Relaxed structures: UFeSi

One point defect at a time was put into UFeSi: Fe-on-Si antisite; Fe vacancy. The perfect cell has 24 atoms. In each cell the atoms and the lattice relaxed.

A neutral Fe-on-Si antisite in UFeSi (Pnma), 24-atom cell, spin-polarized, relaxed in PBEsol:
24
Lattice="0.0411 4.0277 -6.2788 0.0411 -4.0277 -6.2788 -6.9973 4.0277 0.0469" pbc="T T T"
U -0.123 -1.192 -10.412
Si -2.042 1.007 -10.147
Fe -4.268 1.007 -9.753
Fe -2.563 2.991 -9.045
Si -4.859 2.924 -8.602
U -6.79 5.035 -8.334
U -3.326 5.035 -7.275
U -3.334 1.007 -7.183
Si -1.294 -1.052 -7.04
Si -1.294 3.066 -7.04
Fe -5.945 3 -6.504
Fe -5.945 7.069 -6.504
Fe -0.631 1.007 -6.283
Fe -0.936 -3.021 -5.896
Si -5.464 5.035 -5.456
Si -5.677 1.007 -5.404
U -3.519 -0.807 -5.129
U -3.519 2.821 -5.129
Fe -2.218 1.007 -4.269
U -0.164 -0.822 -4.133
Fe -4.57 1.007 -3.254
Fe -2.604 3.051 -2.766
U 0.001 1.007 -2.297
Si -4.9 3.118 -2.323

A neutral Fe vacancy in UFeSi (Pnma), 24-atom cell, spin-polarized, relaxed in PBEsol:
23
Lattice="-0.0652 4.0142 -6.0667 -0.0652 -4.0142 -6.0667 -7.2315 4.0142 -0.0723" pbc="T T T"
U -0.221 -1.17 -10.001
Si -2.31 1.004 -9.867
Fe -4.58 1.004 -9.569
Fe -2.81 2.999 -8.751
Si -5.111 3.001 -8.453
U -7.154 5.018 -8.471
U -3.539 5.018 -7.13
U -3.666 1.004 -6.911
Si -1.471 -0.938 -6.79
Si -1.471 2.945 -6.79
Fe -6.385 2.991 -6.454
Fe -6.385 7.044 -6.454
Fe -1.039 -3.011 -5.758
Fe -0.879 1.004 -5.763
Si -5.812 5.018 -5.489
Si -5.996 1.004 -5.292
U -3.806 -0.883 -5.089
U -3.806 2.89 -5.089
U -0.156 -0.837 -3.934
Si -2.266 1.004 -3.74
Fe -2.745 3.023 -2.684
Si -5.046 3.021 -2.386
U -7.153 5.018 -2.103
